Crystal record: Eu3Ir4Zn7 (Immm)

The starting structure is that of Y3Zn11 (Immm), with Y replaced by Eu, and the Zn on one of its sites replaced by Ir.

Method
VASP relaxed the atoms and the lattice in PBE+U, with PBE PAW potentials (Zn, Eu, Ir), a 520 eV cutoff, Gaussian smearing of 0.1 eV, U = 6 eV on Eu f and 7×7×7 k-points along the computed cell's own vectors. The spins are collinear and spin–orbit coupling is left out, so no moment has an orbital part. An atom's moment is the part within a sphere round it, so the atoms' moments needn't add up to the cell's. In a test, a search of spin orders like the one below ended with antiparallel spins for three in four known antiferromagnets, and with parallel ones for seven in eight ferromagnets.

Computing times, on virtual CPUs of a shared Intel Xeon server
Method | k-points | Work | Runs | Total CPU time
PBE+U (VASP) | 7×7×7 | 1 cell of 14 atoms, relaxed | 8 | 92 h
A total includes any relaxation, mostly from another method's geometry, and further runs for band edges, spin states, other properties or references, whose cells and meshes can differ.

The PBE+U formation energy is against the pure elements, each relaxed by the same method, and has no fitted corrections. In a test on known compounds, such values lay typically 0.05 eV per atom from measured enthalpies, and over 0.18 in one case of ten. It doesn't show whether the crystal is stable against other compounds.

Structure
The crystal is orthorhombic (Immm). Its 14-atom cell in fractional coordinates:
a, b, c = 4.32, 8.554, 8.554 Å; α, β, γ = 79.24°, 75.37°, 104.63°
Zn 0.5 0.5 0.5
Zn 0.7708 0.2708 0.7292
Zn 0.2292 0.7292 0.2708
Zn 0.7405 0.9056 0.4246
Zn 0.2595 0.0944 0.5754
Zn 0.2595 0.4246 0.9056
Zn 0.7405 0.5754 0.0944
Eu 0 0 0
Eu 0 0.3072 0.3072
Eu 0 0.6928 0.6928
Ir 0.6234 0.965 0.7182
Ir 0.3766 0.035 0.2818
Ir 0.3766 0.7182 0.965
Ir 0.6234 0.2818 0.035

Spin moments in μB, in the same order of atoms:
PBE+U: 0.02 0.01 0.01 0.01 0.01 0.01 0.01 6.69 6.71 6.71 −0.04 −0.04 −0.04 −0.04

Results
Net spin moment of the 14-atom cell: PBE+U gives 21.29 μB
Formation energy: PBE+U gives −0.273 eV/atom
Volume: PBE+U gives 20.37 Å³ per atom

In PBE+U the state given has parallel spins, and no gap or one of under 0.1 eV. Its spins started with sizes of 7 μB on Eu. The crystal was first relaxed from a start with parallel spins, and two other patterns of signs were then tried at that geometry. The first state is the one given. The nearest other had antiparallel spins that cancel, and lay 3 meV per atom of Eu above it. So small a difference leaves the true order open. The relaxation kept the symmetry of the atoms and their starting spins. Any distortions of under 0.02 Å were then averaged out.